Magnetic moments of PbVOF4 (Fdd2)

The starting structure is that of BaVOF4 (Fdd2), with Ba replaced by Pb.

Method
VASP relaxed the atoms and the lattice in PBE+U, with PBE PAW potentials (O, F, V_pv, Pb_d), a 520 eV cutoff, Gaussian smearing of 0.05 eV, U = 3.25 eV on V d and 4×4×4 k-points along the computed cell's own vectors. r2SCAN was run once at that geometry, with no U, from the same starting spins. The spins are collinear and spin–orbit coupling is left out, so no moment has an orbital part. An atom's moment is the part within a sphere round it, so the atoms' moments needn't add up to the cell's. In a test, such moments on V to Ni lay typically 0.2 to 0.4 μB from measured ordered moments. In a test, a search of spin orders like the one below ended with antiparallel spins for three in four known antiferromagnets, and with parallel ones for seven in eight ferromagnets.

Computing times, on virtual CPUs of a shared server
Method | k-points | Work | Runs | Total CPU time
PBE+U (VASP) | 4×4×4 | 1 cell of 28 atoms, relaxed | 4 | 6.9 h
r2SCAN (VASP) | 4×4×4 | 1 cell of 28 atoms, fixed geometry | 1 | 3.3 h
A total includes any relaxation, mostly from another method's geometry, and further runs for band edges, spin states, other properties or references, whose cells and meshes can differ.

The PBE+U formation energy is against the pure elements, each relaxed by the same method but with no U on V. It includes the fitted corrections of Wang et al. (2021) that the Materials Project uses: −0.687 eV for each O, −0.462 eV for each F and −1.700 eV for each V. In a test on known compounds, such values lay typically 0.05 eV per atom from measured enthalpies, and over 0.18 in one case of ten. It doesn't show whether the crystal is stable against other compounds.

Structure
The crystal is orthorhombic (Fdd2). Its 28-atom cell in fractional coordinates:
a, b, c = 5.594, 5.594, 14.141 Å; α, β, γ = 79.98°, 100.02°, 83.11°
O 0.5951 0.6072 0.916
O 0.4767 0.3209 0.084
O 0.4291 0.2733 0.584
O 0.1428 0.1549 0.416
F 0.6882 0.1011 0.4328
F 0.781 0.1521 0.7578
F 0.9832 0.7158 0.4003
F 0.6489 0.0618 0.9328
F 0.8838 0.4171 0.5997
F 0.0054 0.2839 0.0672
F 0.0342 0.7668 0.9003
F 0.3454 0.509 0.7315
F 0.3329 0.8662 0.0997
F 0.7595 0.3861 0.2685
F 0.7731 0.66 0.7422
F 0.3639 0.9905 0.7685
F 0.5979 0.969 0.2578
F 0.09 0.9769 0.2422
F 0.241 0.4046 0.2315
F 0.4661 0.7446 0.5672
V 0.9107 0.0606 0.3444
V 0.3163 0.155 0.1556
V 0.595 0.4337 0.6556
V 0.6894 0.8393 0.8444
Pb 0.2735 0.3615 0.8956
Pb 0.7429 0.6221 0.1044
Pb 0.3885 0.4765 0.3956
Pb 0.1279 0.0071 0.6044

Spin moments in μB, in the same order of atoms:
PBE+U: −0.09 −0.09 −0.09 −0.09 0.00 0.00 0.01 0.00 0.01 0.00 0.01 0.00 0.01 0.00 0.00 0.00 0.00 0.00 0.00 0.00 1.05 1.05 1.05 1.05 0.00 0.00 0.00 0.00
r2SCAN: −0.12 −0.12 −0.12 −0.12 0.01 0.00 0.01 0.01 0.01 0.01 0.01 0.01 0.01 0.01 0.00 0.01 0.00 0.00 0.01 0.01 1.04 1.04 1.04 1.04 0.00 0.00 0.00 0.00

Results
Net spin moment of the 28-atom cell: PBE+U gives 4.00 μB, r2SCAN gives 4.00 μB
Formation energy: PBE+U gives −2.794 eV/atom
Volume: PBE+U gives 15.14 Å³ per atom

In PBE+U the state given has parallel spins, and a gap at the computed k-points. Its spins started with sizes of 3 μB on V. The crystal was first relaxed from a start with parallel spins, and two other patterns of signs were then tried at that geometry. The first state is the one given. The nearest other had antiparallel spins that cancel, and lay within 1 meV per atom of V of it, above or below. So small a difference leaves the true order open. The relaxation kept the symmetry of the atoms and their starting spins. Any distortions of under 0.02 Å were then averaged out.